Relaxed structures: TiPo

Films of TiPo with (10-10) faces were cut to different thicknesses. Each has the bulk's composition, and bare surfaces. The in-plane lattice was held at the bulk's, and all atoms relaxed.

The (10-10) surface of TiPo (P63/mmc), 6.5 Å film, relaxed in r2SCAN:
8
Lattice="3.8238 0 0 0 7.4462 0 0 0 18.376" pbc="T T F"
Po 0 1.862 6.549
Po 0 5.585 7.81
Ti 1.912 0.337 8.114
Ti 1.912 3.387 8.114
Ti 0 4.06 10.262
Ti 0 7.11 10.262
Po 1.912 1.862 10.566
Po 1.912 5.585 11.827

The (10-10) surface of TiPo (P63/mmc), 6.5 Å film, relaxed in PBEsol:
8
Lattice="3.7246 0 0 0 7.5089 0 0 0 18.376" pbc="T T F"
Po 0 1.877 6.582
Po 0 5.632 7.826
Ti 1.862 0.346 8.132
Ti 1.862 3.408 8.132
Ti 0 4.1 10.244
Ti 0 7.163 10.244
Po 1.862 1.877 10.55
Po 1.862 5.632 11.794

The (10-10) surface of TiPo (P63/mmc), 9.7 Å film, relaxed in r2SCAN:
12
Lattice="3.8238 0 0 0 7.4462 0 0 0 21.6016" pbc="T T F"
Po 0 1.862 6.505
Ti 1.912 0.24 8.009
Ti 1.912 3.483 8.009
Po 0 5.585 8.162
Po 1.912 1.862 10.141
Ti 0 0 10.801
Ti 0 3.723 10.801
Po 1.912 5.585 11.461
Po 0 1.862 13.44
Ti 1.912 3.963 13.592
Ti 1.912 7.206 13.592
Po 0 5.585 15.097

The (10-10) surface of TiPo (P63/mmc), 9.7 Å film, relaxed in PBEsol:
12
Lattice="3.7246 0 0 0 7.5089 0 0 0 21.6016" pbc="T T F"
Po 0 1.877 6.526
Ti 1.862 0.217 7.985
Ti 1.862 3.538 7.985
Po 0 5.632 8.34
Po 1.862 1.877 10.061
Ti 0 0 10.801
Ti 0 3.754 10.801
Po 1.862 5.632 11.541
Po 0 1.877 13.262
Ti 1.862 3.971 13.616
Ti 1.862 7.292 13.616
Po 0 5.632 15.075

The (10-10) surface of TiPo (P63/mmc), 12.9 Å film, relaxed in r2SCAN:
16
Lattice="3.8238 0 0 0 7.4462 0 0 0 24.8272" pbc="T T F"
Po 0 1.862 5.865
Po 0 5.585 7.134
Ti 1.912 0.33 7.425
Ti 1.912 3.393 7.425
Ti 0 4.055 9.587
Ti 0 7.114 9.587
Po 1.912 1.862 9.858
Po 1.912 5.585 11.151
Po 0 1.862 13.676
Po 0 5.585 14.97
Ti 1.912 0.332 15.24
Ti 1.912 3.391 15.24
Ti 0 4.053 17.402
Ti 0 7.116 17.402
Po 1.912 1.862 17.693
Po 1.912 5.585 18.962

The (10-10) surface of TiPo (P63/mmc), 12.9 Å film, relaxed in PBEsol:
16
Lattice="3.7246 0 0 0 7.5089 0 0 0 24.8272" pbc="T T F"
Po 0 1.877 6.111
Po 0 5.632 7.362
Ti 1.862 0.324 7.64
Ti 1.862 3.43 7.64
Ti 0 4.09 9.78
Ti 0 7.173 9.78
Po 1.862 1.877 10.011
Po 1.862 5.632 11.324
Po 0 1.877 13.504
Po 0 5.632 14.816
Ti 1.862 0.336 15.047
Ti 1.862 3.418 15.047
Ti 0 4.079 17.187
Ti 0 7.185 17.187
Po 1.862 1.877 17.465
Po 1.862 5.632 18.716
